Relaxed structures: LaAu2Ge2

In LaAu2Ge2, one Au atom in 10 was replaced by Zn, Pd or Cd. All runs used one cell of 25 atoms, in which the atoms and the lattice relaxed.

LaAu2Ge2 (I4/mmm), relaxed in r2SCAN+SOC:
{"group": "I4/mmm", "cell": {"a": 4.468, "c": 10.432}, "sites": [["Au", "4d", 0, 0.5, 0.25], ["Ge", "4e", 0, 0, 0.3815], ["La", "2a", 0, 0, 0]]}

LaAu2Ge2 (I4/mmm), relaxed in HISS:
{"group": "I4/mmm", "cell": {"a": 4.427, "c": 10.526}, "sites": [["Au", "4d", 0, 0.5, 0.25], ["Ge", "4e", 0, 0, 0.3836], ["La", "2a", 0, 0, 0]]}

LaAu2Ge2 (I4/mmm), relaxed in HSE06:
{"group": "I4/mmm", "cell": {"a": 4.44, "c": 10.556}, "sites": [["Au", "4d", 0, 0.5, 0.25], ["Ge", "4e", 0, 0, 0.3831], ["La", "2a", 0, 0, 0]]}

Zn substituting for Au in LaAu2Ge2 (I4/mmm), 1 in 10, relaxed in r2SCAN:
{"group": "I-4", "cell": {"a": 9.939, "c": 10.53}, "sites": [["Au", "2d", 0, 0.5, 0.75], ["Au", "8g", 0.0962, 0.2082, 0.2511], ["Au", "8g", 0.1046, 0.1966, 0.7497], ["Ge", "4e", 0, 0, 0.3821], ["Ge", "8g", 0.0971, 0.695, 0.1127], ["Ge", "8g", 0.0987, 0.7031, 0.878], ["La", "2a", 0, 0, 0], ["La", "8g", 0.1004, 0.7012, 0.5049], ["Zn", "2c", 0, 0.5, 0.25]]}

Zn substituting for Au in LaAu2Ge2 (I4/mmm), 1 in 10, relaxed in PBEsol:
{"group": "I-4", "cell": {"a": 9.824, "c": 10.488}, "sites": [["Au", "2d", 0, 0.5, 0.75], ["Au", "8g", 0.0967, 0.2071, 0.2517], ["Au", "8g", 0.1043, 0.1969, 0.7503], ["Ge", "4e", 0, 0, 0.3822], ["Ge", "8g", 0.097, 0.6953, 0.113], ["Ge", "8g", 0.0991, 0.703, 0.8782], ["La", "2a", 0, 0, 0], ["La", "8g", 0.1003, 0.7008, 0.5039], ["Zn", "2c", 0, 0.5, 0.25]]}

Zn substituting for Au in LaAu2Ge2 (I4/mmm), 1 in 10, relaxed in r2SCAN+SOC:
{"group": "I-4", "cell": {"a": 9.929, "c": 10.494}, "sites": [["Au", "2d", 0, 0.5, 0.75], ["Au", "8g", 0.0958, 0.2088, 0.2512], ["Au", "8g", 0.105, 0.1965, 0.7497], ["Ge", "4e", 0, 0, 0.3815], ["Ge", "8g", 0.0972, 0.6951, 0.1126], ["Ge", "8g", 0.0987, 0.7034, 0.877], ["La", "2a", 0, 0, 0], ["La", "8g", 0.1004, 0.7012, 0.5052], ["Zn", "2c", 0, 0.5, 0.25]]}

Zn substituting for Au in LaAu2Ge2 (I4/mmm), 1 in 10, relaxed in HSE06:
{"group": "I-4", "cell": {"a": 9.894, "c": 10.58}, "sites": [["Au", "2d", 0, 0.5, 0.75], ["Au", "8g", 0.0969, 0.207, 0.251], ["Au", "8g", 0.103, 0.1972, 0.75], ["Ge", "4e", 0, 0, 0.3829], ["Ge", "8g", 0.0978, 0.6965, 0.1128], ["Ge", "8g", 0.0994, 0.7022, 0.8793], ["La", "2a", 0, 0, 0], ["La", "8g", 0.1004, 0.7011, 0.5041], ["Zn", "2c", 0, 0.5, 0.25]]}

Pd substituting for Au in LaAu2Ge2 (I4/mmm), 1 in 10, relaxed in r2SCAN:
{"group": "I-4", "cell": {"a": 9.965, "c": 10.463}, "sites": [["Au", "2d", 0, 0.5, 0.75], ["Au", "8g", 0.0981, 0.2043, 0.25], ["Au", "8g", 0.1019, 0.1991, 0.7529], ["Ge", "4e", 0, 0, 0.3814], ["Ge", "8g", 0.097, 0.6934, 0.1183], ["Ge", "8g", 0.1007, 0.7018, 0.8822], ["La", "2a", 0, 0, 0], ["La", "8g", 0.1004, 0.7003, 0.5009], ["Pd", "2c", 0, 0.5, 0.25]]}

Pd substituting for Au in LaAu2Ge2 (I4/mmm), 1 in 10, relaxed in PBEsol:
{"group": "I-4", "cell": {"a": 9.847, "c": 10.424}, "sites": [["Au", "2d", 0, 0.5, 0.75], ["Au", "8g", 0.0985, 0.2033, 0.2498], ["Au", "8g", 0.1021, 0.1992, 0.7529], ["Ge", "4e", 0, 0, 0.3814], ["Ge", "8g", 0.0969, 0.693, 0.1185], ["Ge", "8g", 0.1007, 0.7015, 0.8824], ["La", "2a", 0, 0, 0], ["La", "8g", 0.1004, 0.7003, 0.5007], ["Pd", "2c", 0, 0.5, 0.25]]}

Pd substituting for Au in LaAu2Ge2 (I4/mmm), 1 in 10, relaxed in r2SCAN+SOC:
{"group": "I-4", "cell": {"a": 9.966, "c": 10.41}, "sites": [["Au", "2d", 0, 0.5, 0.75], ["Au", "8g", 0.0978, 0.2048, 0.2502], ["Au", "8g", 0.102, 0.1989, 0.7528], ["Ge", "4e", 0, 0, 0.3806], ["Ge", "8g", 0.0972, 0.6937, 0.1184], ["Ge", "8g", 0.1007, 0.702, 0.8809], ["La", "2a", 0, 0, 0], ["La", "8g", 0.1005, 0.7003, 0.5012], ["Pd", "2c", 0, 0.5, 0.25]]}

Pd substituting for Au in LaAu2Ge2 (I4/mmm), 1 in 10, relaxed in HSE06:
{"group": "I-4", "cell": {"a": 9.914, "c": 10.51}, "sites": [["Au", "2d", 0, 0.5, 0.75], ["Au", "8g", 0.0991, 0.2028, 0.25], ["Au", "8g", 0.1013, 0.1998, 0.7525], ["Ge", "4e", 0, 0, 0.3822], ["Ge", "8g", 0.0968, 0.6935, 0.1189], ["Ge", "8g", 0.1005, 0.7012, 0.8838], ["La", "2a", 0, 0, 0], ["La", "8g", 0.1004, 0.7001, 0.5], ["Pd", "2c", 0, 0.5, 0.25]]}

Cd substituting for Au in LaAu2Ge2 (I4/mmm), 1 in 10, relaxed in r2SCAN:
{"group": "I-4", "cell": {"a": 9.979, "c": 10.594}, "sites": [["Au", "2d", 0, 0.5, 0.75], ["Au", "8g", 0.095, 0.2092, 0.2514], ["Au", "8g", 0.1003, 0.1964, 0.7481], ["Cd", "2c", 0, 0.5, 0.25], ["Ge", "4e", 0, 0, 0.3829], ["Ge", "8g", 0.1011, 0.703, 0.8757], ["Ge", "8g", 0.1022, 0.7045, 0.1087], ["La", "2a", 0, 0, 0], ["La", "8g", 0.1005, 0.7016, 0.5068]]}

Cd substituting for Au in LaAu2Ge2 (I4/mmm), 1 in 10, relaxed in PBEsol:
{"group": "I-4", "cell": {"a": 9.863, "c": 10.547}, "sites": [["Au", "2d", 0, 0.5, 0.75], ["Au", "8g", 0.0957, 0.2074, 0.2515], ["Au", "8g", 0.1005, 0.1969, 0.7482], ["Cd", "2c", 0, 0.5, 0.25], ["Ge", "4e", 0, 0, 0.3828], ["Ge", "8g", 0.1008, 0.7028, 0.8762], ["Ge", "8g", 0.1022, 0.7046, 0.1094], ["La", "2a", 0, 0, 0], ["La", "8g", 0.1004, 0.7012, 0.5055]]}

Cd substituting for Au in LaAu2Ge2 (I4/mmm), 1 in 10, relaxed in r2SCAN+SOC:
{"group": "I-4", "cell": {"a": 9.974, "c": 10.547}, "sites": [["Au", "2d", 0, 0.5, 0.75], ["Au", "8g", 0.0945, 0.2093, 0.251], ["Au", "8g", 0.1004, 0.1963, 0.7481], ["Cd", "2c", 0, 0.5, 0.25], ["Ge", "4e", 0, 0, 0.3822], ["Ge", "8g", 0.1011, 0.7031, 0.8749], ["Ge", "8g", 0.1027, 0.7045, 0.109], ["La", "2a", 0, 0, 0], ["La", "8g", 0.1005, 0.7017, 0.5069]]}

Cd substituting for Au in LaAu2Ge2 (I4/mmm), 1 in 10, relaxed in HISS:
{"group": "I-4", "cell": {"a": 9.908, "c": 10.596}, "sites": [["Au", "2d", 0, 0.5, 0.75], ["Au", "8g", 0.0963, 0.2067, 0.2507], ["Au", "8g", 0.0998, 0.1974, 0.7483], ["Cd", "2c", 0, 0.5, 0.25], ["Ge", "4e", 0, 0, 0.3838], ["Ge", "8g", 0.1009, 0.7019, 0.8782], ["Ge", "8g", 0.1022, 0.7045, 0.1095], ["La", "2a", 0, 0, 0], ["La", "8g", 0.1005, 0.7015, 0.5056]]}

Cd substituting for Au in LaAu2Ge2 (I4/mmm), 1 in 10, relaxed in HSE06:
{"group": "I-4", "cell": {"a": 9.934, "c": 10.63}, "sites": [["Au", "2d", 0, 0.5, 0.75], ["Au", "8g", 0.0965, 0.207, 0.2519], ["Au", "8g", 0.0996, 0.1971, 0.7486], ["Cd", "2c", 0, 0.5, 0.25], ["Ge", "4e", 0, 0, 0.3836], ["Ge", "8g", 0.1013, 0.7019, 0.8774], ["Ge", "8g", 0.1016, 0.7052, 0.1095], ["La", "2a", 0, 0, 0], ["La", "8g", 0.1005, 0.7015, 0.5057]]}
